Trigonal ScNbCo2Bi2 from first principles

ScNbCo2Bi2 was derived from ScNbCo2Sb2 (R3m; itself made from TiNiSb by substitution) by replacing Sb by Bi.

The geometry is from LDA (VASP, 450 eV cutoff) under symmetry constraints. Single-point runs followed with rSCAN (VASP). Values from the machine-learned potential PET-OMat-S follow a separate relaxation.

Computing times, on virtual CPUs of a shared server
Method | k-points | One run
LDA (VASP) | 11×11×11 | 2.2 min on 8 CPUs
rSCAN (VASP) | 11×11×11 | 22 min on 4 CPUs
PET-OMat-S | n/a | under 1 s on 1 CPU
One run is the wall time to compute the 6-atom cell from scratch, at fixed geometry with those k-points, plus any analysis of its bands, orbitals and charges, which differs between methods.

The properties listed below are for a state with no moment on Co. Spin-orbit coupling is left out of the properties listed below, though the crystal holds Bi. In LDA, the conduction edge lies off the points of symmetry and was only roughly located, which at times puts the electron mass 10% or more off. In LDA, the valence edge lies off the points of symmetry and was only roughly located, which at times puts the hole mass 10% or more off.

The crystal is trigonal (R3m). Its primitive cell in extended XYZ format, in Å:
6
Lattice="-4.2584 0 0 2.1292 3.6879 0 2.1292 -1.2293 -6.9213" pbc="T T T"
Sc -2.129 1.229 -0.842
Co 0 2.459 -6.804
Co 2.129 1.229 -3.553
Nb 0 2.459 -4.358
Bi 0 0 -2.571
Bi 2.129 1.229 -6.097

Property | Method and value
Band gap (eV) | LDA gives 0.87, rSCAN gives 0.98
Formation energy (eV/atom) | LDA gives −0.402, PET-OMat-S gives −0.247
Volume per atom (Å³) | LDA gives 18.12, PET-OMat-S gives 19.38
Bulk modulus (GPa) | PET-OMat-S gives 110
Harmonic-mean electron mass (m_e) | LDA gives 0.930
Harmonic-mean hole mass (m_e) | LDA gives 1.06

In LDA the gap is indirect; the valence edge is mainly Co d and Sc d; the conduction edge is mainly Co d.

At 0 K, PET-OMat-S finds no imaginary vibration in a supercell of 24 atoms.